PtCoGeSi (P4mm)

This crystal was derived from PtNiGeSi (Pmm2; itself made from NiSi by substitution) by replacing Ni by Co.

Method
VASP relaxed the cell in PBEsol, with PBE PAW potentials (Si, Co, Ge_d, Pt), a 500 eV cutoff, Gaussian smearing of 0.1 eV. A copy was also relaxed with the machine-learned potential PET-OMat-S.

Computing times, on virtual CPUs of a shared server
Method | k-points | One run
PBEsol (VASP) | 10×10×7 | 2 min on 1 CPU
PET-OMat-S | n/a | under 1 s on 1 CPU
One run is the wall time to compute the 4-atom cell from scratch, at fixed geometry with those k-points, plus any analysis of its bands, orbitals and charges, which differs between methods.

The density of states is a broadened average over interpolated bands, and can be 20% or more from the value at the Fermi level itself. The properties listed below are for a state with no moment on Co. The Fermi velocity is from interpolated bands, which at times puts it 10 to 20% too low.

Structure
The crystal is tetragonal (P4mm). Its primitive cell in extended XYZ format, in Å:
4
Lattice="3.2878 0 0 0 3.2878 0 0 0 4.9669" pbc="T T T"
Si 1.644 1.644 4.116
Co 0 0 3.38
Ge 0 0 0.731
Pt 1.644 1.644 1.707

Properties
Formation energy (eV/atom): PBEsol gives −0.373, PET-OMat-S gives −0.303
Volume per atom (Å³): PBEsol gives 13.42, PET-OMat-S gives 13.90
Bulk modulus (GPa): PET-OMat-S gives 174
Density of states at E_F (states/eV per atom): PBEsol gives 0.55
Mean Fermi velocity (10⁵ m/s): PBEsol gives 3.3

It has no band gap in PBEsol, and the states at the Fermi level are mainly Co d.

Stability
At 0 K, PET-OMat-S finds it unstable, with imaginary vibration in a supercell of 32 atoms (down to 48i cm⁻¹).